LiCrAsI (P3m1)

The starting structure is that of MnTe (P6_3/mmc), with Mn replaced by equal parts of Li and Cr and Te replaced by equal parts of As and I in one ordered arrangement.

GPAW relaxed the cell in PBE, with GPAW's PBE PAW data sets, plane waves to 550 eV, Gaussian smearing of 0.02 eV. That geometry also served for the hybrid HSEsol (VASP). A copy was also relaxed with the machine-learned potential MACE-MPA-0.

Computing times, on virtual CPUs of a shared server
Method | k-points | One run
PBE (GPAW) | 9×9×4 | 82 s on 2 CPUs
TPSS (VASP) | 9×9×4 | not given
HSEsol (VASP) | 5×5×3 | not given
MACE-MPA-0 | n/a | under 1 s on 1 CPU
One run is the wall time to compute the 4-atom cell from scratch, at fixed geometry with those k-points, plus any analysis of its bands, orbitals and charges, which differs between methods.

The HSEsol k-mesh misses a band edge, which was reached by a step of 0.19 eV along the PBE bands. Spin-orbit coupling is left out of the properties listed below, though the crystal holds I. The formation energy's elemental references include the I2 molecule. Bulk LiCrAsI was computed with parallel spins. At its relaxed geometry under PBE, the lower of two antiparallel starts ends within 15 meV per magnetic atom, so the true order is left open.

data_LiCrAsI
_symmetry_space_group_name_H-M 'P3m1'
_symmetry_Int_Tables_number 156
_cell_length_a 3.828
_cell_length_b 3.828
_cell_length_c 6.883
_cell_angle_alpha 90
_cell_angle_beta 90
_cell_angle_gamma 120
loop_
_atom_site_label
_atom_site_fract_x
_atom_site_fract_y
_atom_site_fract_z
Li1 0 0 0.9568
Cr1 0 0 0.5471
As1 0.6667 0.3333 0.7273
I1 0.3333 0.6667 0.2688

Property | PBE | HSEsol | MACE-MPA-0
Band gap (eV) | 0.02 | 0.52 | n/a
Formation energy (eV/atom) | −0.428 | n/a | −0.384
Spin moment per atom (μB) | 0.75 | 0.75 | n/a
Volume per atom (Å³) | 21.84 | n/a | 22.43
Bulk modulus (GPa) | n/a | n/a | 35

The PBE gap is so narrow that the bands may be crossed or inverted.

At 0 K, PBE finds no imaginary vibration at the zone centre.